Relaxed structures: HGaO2

Biaxial strain was applied to HGaO2 in the (001) plane. Positive strain is tensile. Indices refer to the conventional cell of the ordered crystal (Pmn21). The atoms and the rest of the lattice relaxed, so that the only stress is the imposed one.

HGaO2 (Pmn21), relaxed in r2SCAN:
{"group": "Pmn2_1", "cell": {"a": 2.958, "b": 4.346, "c": 4.905}, "sites": [["Ga", "2a", 0, 0.7784, 0.0014], ["H", "2a", 0, 0.6883, 0.5198], ["O", "2a", 0, 0.5017, 0.6434], ["O", "2a", 0, 0.9932, 0.3487]]}

HGaO2 (Pmn21), -1% biaxial strain in the (001) plane, relaxed in r2SCAN (doubtful):
{"group": "Pmn2_1", "cell": {"a": 2.928, "b": 4.303, "c": 4.936}, "sites": [["Ga", "2a", 0, 0.7765, 0.0021], ["H", "2a", 0, 0.6935, 0.5194], ["O", "2a", 0, 0.5036, 0.6426], ["O", "2a", 0, 0.9915, 0.3492]]}

HGaO2 (Pmn21), -1% biaxial strain in the (001) plane, relaxed in PBEsol:
{"group": "Pmn2_1", "cell": {"a": 2.937, "b": 4.268, "c": 4.936}, "sites": [["Ga", "2a", 0, 0.7689, 0.0021], ["H", "2a", 0, 0.7109, 0.5146], ["O", "2a", 0, 0.5091, 0.6423], ["O", "2a", 0, 0.9866, 0.3543]]}

HGaO2 (Pmn21), +1% biaxial strain in the (001) plane, relaxed in r2SCAN:
{"group": "Pmn2_1", "cell": {"a": 2.988, "b": 4.39, "c": 4.874}, "sites": [["Ga", "2a", 0, 0.7802, 0.0006], ["H", "2a", 0, 0.683, 0.52], ["O", "2a", 0, 0.4998, 0.6445], ["O", "2a", 0, 0.9951, 0.3482]]}

HGaO2 (Pmn21), +1% biaxial strain in the (001) plane, relaxed in PBEsol:
{"group": "Pmn2_1", "cell": {"a": 2.997, "b": 4.354, "c": 4.873}, "sites": [["Ga", "2a", 0, 0.7731, 0.0009], ["H", "2a", 0, 0.7004, 0.5157], ["O", "2a", 0, 0.5056, 0.6429], ["O", "2a", 0, 0.9893, 0.3538]]}

HGaO2 (Pmn21), +2% biaxial strain in the (001) plane, relaxed in r2SCAN:
{"group": "Pmn2_1", "cell": {"a": 3.017, "b": 4.433, "c": 4.843}, "sites": [["Ga", "2a", 0, 0.7821, 0.9996], ["H", "2a", 0, 0.6773, 0.5201], ["O", "2a", 0, 0.4979, 0.6461], ["O", "2a", 0, 0.9971, 0.3475]]}

HGaO2 (Pmn21), +2% biaxial strain in the (001) plane, relaxed in PBEsol:
{"group": "Pmn2_1", "cell": {"a": 3.026, "b": 4.398, "c": 4.842}, "sites": [["Ga", "2a", 0, 0.7753, 0], ["H", "2a", 0, 0.6949, 0.516], ["O", "2a", 0, 0.504, 0.6438], ["O", "2a", 0, 0.9908, 0.3534]]}

HGaO2 (Pmn21), +2% biaxial strain in the (001) plane, other dimensions held, relaxed in r2SCAN:
{"group": "Pmn2_1", "cell": {"a": 3.017, "b": 4.433, "c": 4.905}, "sites": [["Ga", "2a", 0, 0.7837, 0.001], ["H", "2a", 0, 0.6751, 0.5209], ["O", "2a", 0, 0.4957, 0.6446], ["O", "2a", 0, 0.998, 0.3468]]}

HGaO2 (Pmn21), +2% biaxial strain in the (001) plane, other dimensions held, relaxed in PBEsol:
{"group": "Pmn2_1", "cell": {"a": 3.026, "b": 4.398, "c": 4.904}, "sites": [["Ga", "2a", 0, 0.7767, 0.001], ["H", "2a", 0, 0.6927, 0.5168], ["O", "2a", 0, 0.5024, 0.6427], ["O", "2a", 0, 0.9913, 0.3528]]}
